Relaxed structures: InSnSb2

In InSnSb2, one In atom in 7 was replaced by Mg or Ga. All runs used one cell of 28 atoms, in which the atoms and the lattice relaxed.

InSnSb2 (R-3m), relaxed in PBEsol:
{"group": "R-3m", "cell": {"a": 4.311, "c": 20.755}, "sites": [["In", "3a", 0, 0, 0], ["Sb", "6c", 0, 0, 0.2505], ["Sn", "3b", 0, 0, 0.5]]}

Mg substituting for In in InSnSb2 (R-3m), 1 in 7, relaxed in r2SCAN:
{"group": "R-3", "cell": {"a": 11.383, "c": 21.261}, "sites": [["In", "18f", 0.0505, 0.2406, 0.6669], ["Mg", "3a", 0, 0, 0], ["Sb", "6c", 0, 0, 0.2502], ["Sb", "18f", 0.0463, 0.2342, 0.9169], ["Sb", "18f", 0.0479, 0.2383, 0.4164], ["Sn", "3b", 0, 0, 0.5], ["Sn", "18f", 0.043, 0.239, 0.1681]]}

Mg substituting for In in InSnSb2 (R-3m), 1 in 7, relaxed in PBEsol:
{"group": "R-3", "cell": {"a": 11.319, "c": 20.972}, "sites": [["In", "18f", 0.0501, 0.8097, 0.667], ["Mg", "3a", 0, 0, 0], ["Sb", "6c", 0, 0, 0.2507], ["Sb", "18f", 0.0454, 0.812, 0.9172], ["Sb", "18f", 0.0476, 0.8095, 0.416], ["Sn", "3b", 0, 0, 0.5], ["Sn", "18f", 0.0436, 0.8044, 0.1682]]}

Ga substituting for In in InSnSb2 (R-3m), 1 in 7, relaxed in r2SCAN:
{"group": "R-3", "cell": {"a": 11.415, "c": 21.009}, "sites": [["Ga", "3a", 0, 0, 0], ["In", "18f", 0.0496, 0.2392, 0.6668], ["Sb", "6c", 0, 0, 0.2506], ["Sb", "18f", 0.044, 0.2294, 0.9187], ["Sb", "18f", 0.0497, 0.2392, 0.4166], ["Sn", "3b", 0, 0, 0.5], ["Sn", "18f", 0.0438, 0.2382, 0.1675]]}

Ga substituting for In in InSnSb2 (R-3m), 1 in 7, relaxed in PBEsol:
{"group": "R-3", "cell": {"a": 11.373, "c": 20.634}, "sites": [["Ga", "3a", 0, 0, 0], ["In", "18f", 0.0504, 0.8109, 0.6671], ["Sb", "6c", 0, 0, 0.2508], ["Sb", "18f", 0.0427, 0.8152, 0.9192], ["Sb", "18f", 0.0499, 0.8106, 0.416], ["Sn", "3b", 0, 0, 0.5], ["Sn", "18f", 0.0428, 0.804, 0.1679]]}
